Monoclinic BaSrCo2Rh4In8 from first principles

This crystal was modelled from BaIrRh2In4 (R-3m) by replacing 50% of the Ba by Sr in an ordered pattern, then replacing Ir by Co.

Our DFT code relaxed the cell in r2SCAN, with our DFT code's soft PAW datasets, plane waves to 500 eV, Gaussian smearing of 0.1 eV. A copy was also relaxed with the hybrid HSE06 (our DFT code) and PBEsol (our DFT code).

Computing times, on virtual CPUs of a shared AMD EPYC server
Method | k-points | One run
r2SCAN (our DFT code) | 7×4×3 | 88 s on 2 CPUs
r2SCAN (VASP) | 7×4×3 | not given
PBEsol (our DFT code) | 7×4×3 | 69 s on 1 CPU
r2SCAN (our DFT code, second run) | 7×4×3 | 54 s on 2 CPUs
HISS+SOC (our DFT code) | 7×4×3 | 20 min on 16 CPUs
HSE06 (our DFT code) | 7×4×3 | 76 s on 8 CPUs
One run is the wall time to compute the 16-atom cell from scratch, at fixed geometry with those k-points, plus any analysis of its bands, orbitals and charges, which differs between methods.

The properties listed below are for a state with no moment on Co. HSE06 tends to make a metal's bands too wide and its moments too large, so a GGA is often nearer to measurement. The density of states is a broadened average over interpolated bands, and can be 20% or more from the value at the Fermi level itself. A review of the runs doubts the density of states from HISS+SOC (our DFT code), as the run may have ended in a false, metastable or unconverged electronic or spin state.

Property | r2SCAN | HSE06 | PBEsol
Formation energy (eV/atom) | −0.306 | −0.301 | −0.264
Volume per atom (Å³) | 21.58 | 21.57 | 21.00
Bulk modulus (GPa) | n/a | n/a | 74
Density of states within 0.4 eV of E_F (states/eV per atom) | 0.61 | 0.43 | 0.65
Shear modulus (GPa) | n/a | n/a | 38
Debye temperature from elasticity (K) | n/a | n/a | 259

It has no band gap in r2SCAN. It has none in HISS+SOC or HSE06 either.

At 0 K, PBEsol finds no imaginary vibration at the zone centre.

The crystal is monoclinic (P2/m). Its primitive cell in POSCAR format:
BaSrCo2Rh4In8
1.0
-0.96 3.7447 2.232
-0.9655 3.7445 -6.6977
-9.3672 -3.7285 2.2266
Rh In Sr Ba Co
4 8 1 1 2
Direct
0 0.7732 0.3178
0.5 0.2742 0.3245
0 0.2268 0.6822
0.5 0.7258 0.6755
0 0.8645 0.5905
0.5 0.3643 0.5955
0 0.1355 0.4095
0.5 0.6357 0.4045
0.5 0.0858 0.7707
0 0.5934 0.7689
0.5 0.9142 0.2293
0 0.4066 0.2311
0 0 0
0.5 0.5 0
0.5 0 0.5
0 0.5 0.5